Relaxed structures: MgZnSi2O6

Biaxial strain was applied to MgZnSi2O6 in the (100) plane. Positive strain is tensile. Indices refer to the conventional cell of the ordered crystal (Cm). The atoms and the rest of the lattice relaxed, so that the only stress is the imposed one.

MgZnSi2O6 (Cm), relaxed in PBEsol (VASP):
{"group": "Cm", "cell": {"a": 12.733, "b": 2.898, "c": 5.608, "beta": 100.02}, "sites": [["Mg", "2a", 0.3384, 0, 0.6841], ["O", "2a", 0.0212, 0.5, 0.7472], ["O", "2a", 0.1492, 0, 0.0709], ["O", "2a", 0.1699, 0, 0.5885], ["O", "2a", 0.333, 0.5, 0.4185], ["O", "2a", 0.35, 0.5, 0.9274], ["O", "2a", 0.4769, 0, 0.2511], ["Si", "2a", 0.0919, 0, 0.7918], ["Si", "2a", 0.4066, 0.5, 0.2058], ["Zn", "2a", 0.163, 0.5, 0.3148]]}

MgZnSi2O6 (Cm), +0.5% biaxial strain in the (100) plane, relaxed in PBEsol (VASP):
{"group": "Cm", "cell": {"a": 12.654, "b": 2.913, "c": 5.636, "beta": 100.32}, "sites": [["Mg", "2a", 0.1609, 0.5, 0.3159], ["O", "2a", 0.0231, 0.5, 0.7488], ["O", "2a", 0.1499, 0, 0.0731], ["O", "2a", 0.1669, 0, 0.5818], ["O", "2a", 0.3303, 0.5, 0.4114], ["O", "2a", 0.3508, 0.5, 0.9286], ["O", "2a", 0.4787, 0, 0.2526], ["Si", "2a", 0.0936, 0, 0.7945], ["Si", "2a", 0.4079, 0.5, 0.2078], ["Zn", "2a", 0.3379, 0, 0.6854]]}

MgZnSi2O6 (Cm), +1% biaxial strain in the (100) plane, relaxed in PBEsol (VASP):
{"group": "Cm", "cell": {"a": 12.58, "b": 2.927, "c": 5.665, "beta": 100.6}, "sites": [["Mg", "2a", 0.1603, 0.5, 0.3159], ["O", "2a", 0.0231, 0.5, 0.7489], ["O", "2a", 0.1497, 0, 0.0734], ["O", "2a", 0.1667, 0, 0.5822], ["O", "2a", 0.3305, 0.5, 0.4112], ["O", "2a", 0.3508, 0.5, 0.9282], ["O", "2a", 0.4786, 0, 0.2522], ["Si", "2a", 0.0938, 0, 0.7949], ["Si", "2a", 0.4076, 0.5, 0.2073], ["Zn", "2a", 0.3388, 0, 0.6857]]}

MgZnSi2O6 (Cm), +1.5% biaxial strain in the (100) plane, relaxed in PBEsol (VASP):
{"group": "Cm", "cell": {"a": 12.506, "b": 2.942, "c": 5.693, "beta": 100.86}, "sites": [["Mg", "2a", 0.3402, 0, 0.6842], ["O", "2a", 0.0215, 0.5, 0.7481], ["O", "2a", 0.1492, 0, 0.0721], ["O", "2a", 0.1693, 0, 0.5889], ["O", "2a", 0.3334, 0.5, 0.4174], ["O", "2a", 0.3504, 0.5, 0.9263], ["O", "2a", 0.4768, 0, 0.2511], ["Si", "2a", 0.0926, 0, 0.7931], ["Si", "2a", 0.406, 0.5, 0.2048], ["Zn", "2a", 0.1606, 0.5, 0.3139]]}

MgZnSi2O6 (Cm), +1.5% biaxial strain in the (100) plane, other dimensions held, relaxed in PBEsol (VASP):
{"group": "Cm", "cell": {"a": 12.739, "b": 2.942, "c": 5.693, "beta": 100.17}, "sites": [["Mg", "2a", 0.3393, 0, 0.6838], ["O", "2a", 0.0235, 0.5, 0.7489], ["O", "2a", 0.148, 0, 0.0723], ["O", "2a", 0.17, 0, 0.5899], ["O", "2a", 0.3325, 0.5, 0.4164], ["O", "2a", 0.3512, 0.5, 0.9264], ["O", "2a", 0.4747, 0, 0.2501], ["Si", "2a", 0.0931, 0, 0.7936], ["Si", "2a", 0.4055, 0.5, 0.2042], ["Zn", "2a", 0.1621, 0.5, 0.3144]]}
